Relaxed structures: SrIn2Bi

The outermost plane of In on both faces of a (100) film of SrIn2Bi was replaced by Al, Ga or Tl. The film has 16 atoms in its cell. They relaxed, at the in-plane lattice that an earlier step gave it.

A (100) film of SrIn2Bi, about 10 Å thick (on the ordered crystal's own axes), relaxed in PBEsol:
16
Lattice="6.6362 0 0 0 7.5824 0 0 0 20.298" pbc="T T F"
Bi 0 1.541 6.408
Sr 3.318 1.111 6.521
In 1.655 4.421 6.534
In 4.981 4.421 6.534
Sr 0 6.672 8.729
Bi 3.318 6.287 8.911
In 1.618 2.734 9.092
In 5.018 2.734 9.092
In 1.7 4.849 11.206
In 4.936 4.849 11.206
Bi 0 1.296 11.387
Sr 3.318 0.911 11.569
In 1.663 3.162 13.764
In 4.973 3.162 13.764
Sr 0 6.471 13.777
Bi 3.318 6.041 13.89

A (100) film of SrIn2Bi, about 10 Å thick (on the ordered crystal's own axes), with Al for the outermost In, relaxed in PBEsol:
16
Lattice="6.6362 0 0 0 7.5824 0 0 0 20.4827" pbc="T T F"
Bi 0 2.544 6.288
Bi 3.318 5.932 6.574
Sr 3.318 1.901 6.701
Al 1.381 4.445 7.91
Al 5.255 4.445 7.91
Sr 0 7.389 8.438
In 1.724 2.356 9.84
In 4.912 2.356 9.84
In 1.594 5.226 10.643
In 5.042 5.226 10.643
Sr 3.318 0.193 12.045
Al 1.937 3.138 12.573
Al 4.699 3.138 12.573
Sr 0 5.681 13.782
Bi 0 1.651 13.908
Bi 3.318 5.038 14.194

A (100) film of SrIn2Bi, about 10 Å thick (on the ordered crystal's own axes), with Ga for the outermost In, relaxed in PBEsol:
16
Lattice="6.6362 0 0 0 7.5824 0 0 0 20.4827" pbc="T T F"
Bi 0 1.511 6.456
Sr 3.318 1.394 6.614
Ga 1.381 4.174 6.998
Ga 5.255 4.174 6.998
Sr 0 6.686 8.735
Bi 3.318 6.417 8.943
In 1.571 2.604 9.301
In 5.066 2.604 9.301
In 1.748 4.978 11.182
In 4.889 4.978 11.182
Bi 0 1.165 11.539
Sr 3.318 0.896 11.747
Ga 1.937 3.409 13.485
Ga 4.699 3.409 13.485
Sr 0 6.189 13.869
Bi 3.318 6.071 14.027

A (100) film of SrIn2Bi, about 10 Å thick (on the ordered crystal's own axes), with Tl for the outermost In, relaxed in PBEsol:
16
Lattice="6.6362 0 0 0 7.5824 0 0 0 20.4827" pbc="T T F"
Tl 1.723 4.864 6.304
Tl 4.914 4.864 6.304
Sr 3.318 1.287 6.618
Bi 0 2.123 6.772
Bi 3.318 6.308 8.837
Sr 0 6.952 8.832
In 1.761 2.712 9.301
In 4.875 2.712 9.301
In 1.557 4.87 11.182
In 5.08 4.87 11.182
Bi 0 1.274 11.646
Sr 3.318 0.63 11.65
Bi 3.318 5.46 13.711
Sr 0 6.296 13.864
Tl 1.595 2.718 14.179
Tl 5.041 2.718 14.179
